Relaxed structures: Ba2V3O9

In Ba2V3O9, one Ba atom in 4 (10-fold site) was replaced by K, Sr or La. All runs used one cell of 28 atoms, in which the atoms and the lattice relaxed.

K substituting for Ba (10-fold site) in Ba2V3O9 (P21), 1 in 4, spin-polarized, relaxed in r2SCAN:
28
Lattice="-0.0068 -5.987 -0.0294 -8.1753 -0.0094 0.0247 3.8229 -0.0387 -8.4902" pbc="T T T"
O -2.474 -0.142 -7.955
O 0.19 -5.955 -7.888
K -3.085 -3.01 -7.758
O -4.91 -4.681 -6.888
V -1.183 -0.056 -6.929
O 2.978 -1.327 -6.729
Ba 1.133 -3.201 -6.236
O -1.285 -4.598 -5.95
O -1.165 -1.497 -5.856
V -4.87 -5.963 -5.815
O -3.277 -2.929 -4.939
O 2.081 -5.652 -4.761
O -3.239 -0.154 -4.825
V -2.3 -1.781 -4.387
V -1.992 -4.777 -4.152
O -1.036 -3.072 -3.695
O -6.368 -2.682 -3.651
O -1.006 -5.912 -3.567
V 0.532 -2.948 -2.65
O -3.153 -4.52 -2.601
O -2.972 -1.587 -2.612
Ba -5.464 -0.195 -2.116
O 0.732 -4.37 -1.783
V -3.241 -3.046 -1.616
O 0.512 -1.658 -1.585
O -4.706 -2.88 -0.879
Ba -1.23 -5.947 -0.697
O -2.059 -3.122 -0.446

K substituting for Ba (10-fold site) in Ba2V3O9 (P21), 1 in 4, spin-polarized, relaxed in PBEsol:
28
Lattice="-0.0033 -5.9589 -0.0198 -8.1373 -0.0046 -0.0008 3.779 -0.0276 -8.409" pbc="T T T"
O 0.159 -5.908 -7.873
O -2.502 -0.148 -7.887
K -3.089 -2.974 -7.694
O -4.916 -4.631 -6.868
V -1.189 -0.056 -6.885
O 2.918 -1.3 -6.664
Ba 1.13 -3.181 -6.146
O -1.275 -4.566 -5.882
V -4.85 -5.901 -5.78
O -1.124 -1.489 -5.825
O -3.277 -2.919 -4.918
O -3.217 -0.117 -4.809
O 2.084 -5.575 -4.682
V -2.293 -1.769 -4.361
V -1.995 -4.75 -4.124
O -1.035 -3.09 -3.655
O -6.348 -2.623 -3.631
O -1.007 -5.884 -3.534
O -3.137 -4.5 -2.606
V 0.517 -2.943 -2.61
O -2.962 -1.554 -2.573
Ba -5.455 -0.238 -2.101
O 0.742 -4.373 -1.758
V -3.24 -3.019 -1.612
O 0.478 -1.657 -1.535
O -4.722 -2.841 -0.909
Ba -1.238 -5.907 -0.688
O -2.087 -3.121 -0.412

Sr substituting for Ba (10-fold site) in Ba2V3O9 (P21), 1 in 4, spin-polarized, relaxed in r2SCAN:
28
Lattice="0.0166 -5.8906 -0.0159 -8.226 0.0256 -0.0386 3.782 -0.0356 -8.4041" pbc="T T T"
O -2.394 -0.191 -8.033
O 0.309 -5.793 -7.705
Sr -3.106 -2.842 -7.676
O -4.841 -4.514 -6.968
V -1.173 -0.036 -6.909
O -5.079 -1.336 -6.814
Ba 1.106 -3.125 -6.16
O -1.39 -4.457 -5.981
V -4.875 -5.824 -5.902
O -1.217 -1.491 -5.918
O 2.018 -5.604 -4.895
O -3.278 -2.905 -4.893
O -3.423 -0.066 -4.818
V -2.333 -1.69 -4.31
V -2.104 -4.623 -4.147
O -1.139 -5.844 -3.603
O -1.014 -3.007 -3.598
O -6.418 -2.641 -3.621
V 0.509 -2.927 -2.573
O -3.221 -4.419 -2.527
O -3.13 -1.533 -2.505
Ba -5.535 -0.148 -2.311
O 0.732 -4.323 -1.662
V -3.334 -2.974 -1.523
O 0.542 -1.661 -1.463
Ba -1.306 -5.866 -0.785
O -4.795 -2.884 -0.714
O -2.088 -3.014 -0.414

Sr substituting for Ba (10-fold site) in Ba2V3O9 (P21), 1 in 4, spin-polarized, relaxed in PBEsol:
28
Lattice="0.0213 -5.7979 -0.0193 -8.2687 0.0316 -0.0447 3.7951 -0.043 -8.3407" pbc="T T T"
O -2.355 -0.192 -7.973
O 0.361 -5.693 -7.619
Sr -3.108 -2.781 -7.611
O -4.862 -4.428 -6.977
O -5.115 -1.332 -6.782
V -1.137 -0.038 -6.838
Ba 1.146 -3.104 -6.12
V -4.875 -5.722 -5.89
O -1.337 -4.375 -5.904
O -1.18 -1.488 -5.847
O 2.078 -5.48 -4.855
O -3.257 -2.892 -4.898
O -3.408 -0.072 -4.836
V -2.334 -1.637 -4.278
V -2.128 -4.523 -4.122
O -6.499 -2.554 -3.608
O -1.187 -5.788 -3.544
O -1.055 -2.966 -3.531
O -3.273 -4.374 -2.534
V 0.485 -2.879 -2.539
O -3.203 -1.499 -2.523
Ba -5.6 -0.166 -2.298
O 0.73 -4.292 -1.661
V -3.394 -2.931 -1.531
O 0.534 -1.63 -1.405
Ba -1.335 -5.775 -0.798
O -4.865 -2.841 -0.739
O -2.149 -2.956 -0.415

La substituting for Ba (10-fold site) in Ba2V3O9 (P21), 1 in 4, spin-polarized, relaxed in r2SCAN:
28
Lattice="0.03 -5.7874 -0.0449 -8.3551 0.0427 -0.0465 3.8326 -0.0842 -8.367" pbc="T T T"
O -2.308 -0.304 -8.063
O 0.431 -5.748 -7.634
La -3.04 -2.75 -7.506
O -4.806 -4.403 -7.05
O -5.05 -1.369 -6.862
V -1.112 -0.063 -6.9
O -1.399 -4.365 -6.081
Ba 1.151 -3.074 -6.133
V -4.903 -5.727 -5.983
O -1.237 -1.522 -5.956
O 2.077 -5.545 -5.022
O -3.241 -2.894 -4.939
O -3.546 -0.051 -4.843
V -2.311 -4.354 -4.228
V -2.25 -1.5 -4.162
O -6.568 -2.603 -3.589
O -1.295 -0.024 -3.647
O -1.028 -2.946 -3.489
O -3.339 -4.357 -2.498
V 0.497 -2.927 -2.514
O -3.294 -1.526 -2.46
Ba -5.671 -0.155 -2.406
O 0.736 -4.353 -1.668
V -3.471 -2.951 -1.48
O 0.577 -1.712 -1.327
Ba -1.402 -0.013 -0.87
O -4.945 -2.909 -0.635
O -2.193 -2.959 -0.407

La substituting for Ba (10-fold site) in Ba2V3O9 (P21), 1 in 4, spin-polarized, relaxed in PBEsol:
28
Lattice="0.036 -5.7398 -0.0562 -8.3163 0.0513 -0.062 3.7989 -0.1045 -8.2959" pbc="T T T"
O -2.296 -0.33 -8.012
O 0.446 -5.682 -7.57
La -3.023 -2.708 -7.436
O -4.781 -4.357 -7.045
O -5.057 -1.368 -6.819
V -1.109 -0.065 -6.838
Ba 1.149 -3.091 -6.097
V -4.879 -5.672 -5.965
O -1.402 -4.32 -6.032
O -1.226 -1.531 -5.902
O 2.074 -5.462 -4.973
O -3.246 -2.877 -4.917
O -3.521 -0.059 -4.823
V -2.312 -4.325 -4.198
V -2.253 -1.492 -4.135
O -1.249 -5.762 -3.67
O -6.556 -2.535 -3.602
O -1.048 -2.93 -3.468
O -3.334 -4.352 -2.498
V 0.483 -2.916 -2.505
O -3.286 -1.505 -2.458
Ba -5.662 -0.191 -2.402
O 0.735 -4.371 -1.716
V -3.461 -2.938 -1.483
O 0.572 -1.724 -1.289
Ba -1.396 -0.029 -0.87
O -4.935 -2.883 -0.639
O -2.183 -2.935 -0.408
